SrNiO3 (P63/mmc)

The starting structure is a calculated one from the Materials Cloud three-dimensional crystals database, as copied in the data set Massive Atomic Diversity.

How was it computed?
The geometry is from r2SCAN (our DFT code, 500 eV cutoff) under symmetry constraints. Single-point runs followed with the hybrid HSE06 (our DFT code). Values from PBEsol (our DFT code) follow a separate relaxation.

Computing times, on virtual CPUs of a shared AMD EPYC server
Method | k-points | One run
r2SCAN (our DFT code) | 6×6×6 | 28 s on 1 CPU
r2SCAN (VASP) | 6×6×6 | not given
PBEsol (our DFT code) | 6×6×6 | 20 s on 1 CPU
r2SCAN (our DFT code, second run) | 6×6×6 | 17 s on 1 CPU
TASK (VASP) | 6×6×6 | not given
HSE06 (our DFT code) | 4×4×4 | 61 s on 1 CPU
HSE12 (our DFT code) | 4×4×4 | 61 s on 1 CPU
PBEsol+DMFT (w2dynamics) | 8×8×8 | not given
One run is the wall time to compute the 10-atom cell from scratch, at fixed geometry with those k-points, plus any analysis of its bands, orbitals and charges, which differs between methods. DMFT's k-points and times are for primitive cells, which can have fewer atoms, and one run covers its bands and all the iterations of its loop.

A machine-learned potential finds that this structure, once disturbed, distorts and gains at least 19 meV per atom. The properties listed below are for a state with no moment on Ni.

Where are the atoms?
data_SrNiO3
_symmetry_space_group_name_H-M 'P63/mmc'
_symmetry_Int_Tables_number 194
_cell_length_a 5.378
_cell_length_b 5.378
_cell_length_c 4.735
_cell_angle_alpha 90
_cell_angle_beta 90
_cell_angle_gamma 120
loop_
_atom_site_label
_atom_site_fract_x
_atom_site_fract_y
_atom_site_fract_z
O1 0.1539 0.3079 0.25
Ni1 0 0 0
Sr1 0.6667 0.3333 0.25

What does the calculation predict?
Band gap (eV): r2SCAN gives 1.67, HSE06 gives 3.04, PBEsol gives 1.03
Formation energy (eV/atom): r2SCAN gives −1.937, PBEsol gives −1.760
Volume per atom (Å³): r2SCAN gives 11.86, PBEsol gives 11.68
Harmonic-mean electron mass (m_e): r2SCAN gives 1.371, PBEsol gives 1.219

In r2SCAN the gap is indirect; the valence edge is mainly O p and Ni d; the conduction edge is mainly Ni d and O p. Dynamical mean-field theory (PBEsol+DMFT in w2dynamics; U = 8.9 eV and J = 0.93 eV on Ni d; a static U of 8 eV on O p) describes the paramagnet at 600 K. Such results depend on U and J, and a gap is typically 0.6 eV off. The paramagnet is an insulator, whose states are 41% Ni d just below the gap and 44% just above. It has a gap of about 1.9 eV and no large unscreened d moment.

What has been measured?
The measured lattice constant a is 5.355 Å (quoted by Wang et al., 2021), while r2SCAN gives 5.378 Å. The measured lattice constant c is 4.86 Å (quoted by Wang et al., 2021), while r2SCAN gives 4.735 Å. The measured volume per atom is 12.07 Å³ (quoted by Wang et al., 2021), while r2SCAN gives 11.86 Å³.

What is known of its stability?
At 0 K, PBEsol finds it unstable against strain.